Relaxed structures: TiP

One point defect at a time was put into TiP: P vacancy (site 2 of 2); H interstitial. The perfect cell has 32 atoms. Its lattice was held, and the atoms relaxed.

A neutral P vacancy (site 2 of 2) in TiP (P63/mmc), 32-atom cell, relaxed in PBEsol (VASP):
{"group": "P-3m1", "cell": {"a": 6.91, "c": 11.612}, "sites": [["P", "1a", 0, 0, 0], ["P", "2d", "1/3", "2/3", 0.254], ["P", "3e", 0, 0.5, 0], ["P", "3f", 0, 0.5, 0.5], ["P", "6i", 0.1647, 0.3294, 0.749], ["Ti", "2d", "1/3", "2/3", 0.6161], ["Ti", "2d", "1/3", "2/3", 0.8829], ["Ti", "6i", 0.167, 0.334, 0.1164], ["Ti", "6i", 0.1678, 0.3357, 0.3816]]}

A neutral H interstitial in TiP (P63/mmc), 32-atom cell, relaxed in PBEsol (VASP):
{"group": "P3m1", "cell": {"a": 6.91, "c": 11.612}, "sites": [["H", "1a", 0, 0, 0.1573], ["P", "1a", 0, 0, 0.4993], ["P", "1a", 0, 0, 0.9866], ["P", "1b", "1/3", "2/3", 0.2483], ["P", "1c", "2/3", "1/3", 0.7493], ["P", "3d", 0.0015, 0.5007, 0.0027], ["P", "3d", 0.1673, 0.3346, 0.7511], ["P", "3d", 0.3365, 0.1683, 0.2533], ["P", "3d", 0.5001, 0.0002, 0.502], ["Ti", "1b", "1/3", "2/3", 0.6171], ["Ti", "1b", "1/3", "2/3", 0.8847], ["Ti", "1c", "2/3", "1/3", 0.1176], ["Ti", "1c", "2/3", "1/3", 0.3871], ["Ti", "3d", 0.1608, 0.3215, 0.1166], ["Ti", "3d", 0.1684, 0.3367, 0.3848], ["Ti", "3d", 0.3308, 0.1654, 0.6174], ["Ti", "3d", 0.3402, 0.1701, 0.8844]]}
